Relaxed structures: WMoO6

In WMoO6, one W atom in 4 was replaced by V, Nb or Ta. All runs used one cell of 32 atoms, in which the atoms and the lattice relaxed.

Nb substituting for W in WMoO6 (P4mm), 1 in 4, spin-polarized, relaxed in r2SCAN (VASP) (doubtful: the cell's symmetry or starting geometry may have kept it from a lower structure):
{"group": "I4mm", "cell": {"a": 10.635, "c": 8.057}, "sites": [["Mo", "8c", 0.2494, 0.2494, 0.9596], ["Nb", "2a", 0, 0, 0.0428], ["O", "2a", 0, 0, 0.2629], ["O", "2a", 0, 0, 0.7528], ["O", "4b", 0, 0.5, 0.2523], ["O", "8c", 0.1257, 0.1257, 0.5031], ["O", "8c", 0.1291, 0.1291, 0.0002], ["O", "8c", 0.2492, 0.2492, 0.2479], ["O", "16e", 0.124, 0.3745, 0.4984], ["W", "2a", 0, 0, 0.5357], ["W", "4b", 0, 0.5, 0.0351]]}
